Relaxed structures: MgSc2Ta

In MgSc2Ta, every Sc atom was replaced by Ti or Zr. Each began in the structure of MgSc2Ta, and the atoms and the lattice relaxed within its symmetry.

MgSc2Ta (Cmmm), relaxed in PBEsol (our DFT code):
{"group": "Cmmm", "cell": {"a": 4.101, "b": 4.391, "c": 9.445}, "sites": [["Mg", "2b", 0, 0.5, 0], ["Sc", "4k", 0, 0, 0.273], ["Ta", "2c", 0, 0.5, 0.5]]}

MgSc2Ta (Cmmm), relaxed in BEEF-vdW (VASP):
{"group": "Cmmm", "cell": {"a": 4.185, "b": 4.424, "c": 9.472}, "sites": [["Mg", "2b", 0, 0.5, 0], ["Sc", "4k", 0, 0, 0.2708], ["Ta", "2c", 0, 0.5, 0.5]]}

MgSc2Ta (Cmmm), relaxed in HSE06 (our DFT code):
{"group": "Cmmm", "cell": {"a": 4.019, "b": 4.499, "c": 9.793}, "sites": [["Mg", "2b", 0, 0.5, 0], ["Sc", "4k", 0, 0, 0.2734], ["Ta", "2c", 0, 0.5, 0.5]]}

MgTi2Ta (Cmmm), relaxed in PBEsol (our DFT code):
{"group": "Cmmm", "cell": {"a": 3.402, "b": 4.53, "c": 9.365}, "sites": [["Mg", "2b", 0, 0.5, 0], ["Ta", "2c", 0, 0.5, 0.5], ["Ti", "4k", 0, 0, 0.2706]]}

MgTi2Ta (Cmmm), relaxed in BEEF-vdW (VASP):
{"group": "Cmmm", "cell": {"a": 3.466, "b": 4.561, "c": 9.444}, "sites": [["Mg", "2b", 0, 0.5, 0], ["Ta", "2c", 0, 0.5, 0.5], ["Ti", "4k", 0, 0, 0.2695]]}

MgZr2Ta (Cmmm), relaxed in PBEsol (our DFT code):
{"group": "Cmmm", "cell": {"a": 3.606, "b": 4.687, "c": 9.846}, "sites": [["Mg", "2b", 0, 0.5, 0], ["Ta", "2c", 0, 0.5, 0.5], ["Zr", "4k", 0, 0, 0.27]]}

MgZr2Ta (Cmmm), relaxed in BEEF-vdW (VASP):
{"group": "Cmmm", "cell": {"a": 3.72, "b": 4.717, "c": 9.887}, "sites": [["Mg", "2b", 0, 0.5, 0], ["Ta", "2c", 0, 0.5, 0.5], ["Zr", "4k", 0, 0, 0.2695]]}

MgTi2Ta (Cmmm), held on the lattice of MgSc2Ta, relaxed in r2SCAN (our DFT code):
{"group": "Cmmm", "cell": {"a": 4.066, "b": 4.455, "c": 9.659}, "sites": [["Mg", "2b", 0, 0.5, 0], ["Ta", "2c", 0, 0.5, 0.5], ["Ti", "4k", 0, 0, 0.2882]]}

MgTi2Ta (Cmmm), held on the lattice of MgSc2Ta, relaxed in PBEsol (our DFT code):
{"group": "Cmmm", "cell": {"a": 4.102, "b": 4.392, "c": 9.443}, "sites": [["Mg", "2b", 0, 0.5, 0], ["Ta", "2c", 0, 0.5, 0.5], ["Ti", "4k", 0, 0, 0.2887]]}

MgTi2Ta (Cmmm), held on the lattice of MgSc2Ta, relaxed in BEEF-vdW (VASP):
{"group": "Cmmm", "cell": {"a": 4.185, "b": 4.427, "c": 9.463}, "sites": [["Mg", "2b", 0, 0.5, 0], ["Ta", "2c", 0, 0.5, 0.5], ["Ti", "4k", 0, 0, 0.2874]]}

MgTi2Ta (Cmmm), held on the lattice of MgSc2Ta, relaxed in HSE06 (our DFT code):
{"group": "Cmmm", "cell": {"a": 4.02, "b": 4.497, "c": 9.798}, "sites": [["Mg", "2b", 0, 0.5, 0], ["Ta", "2c", 0, 0.5, 0.5], ["Ti", "4k", 0, 0, 0.2924]]}
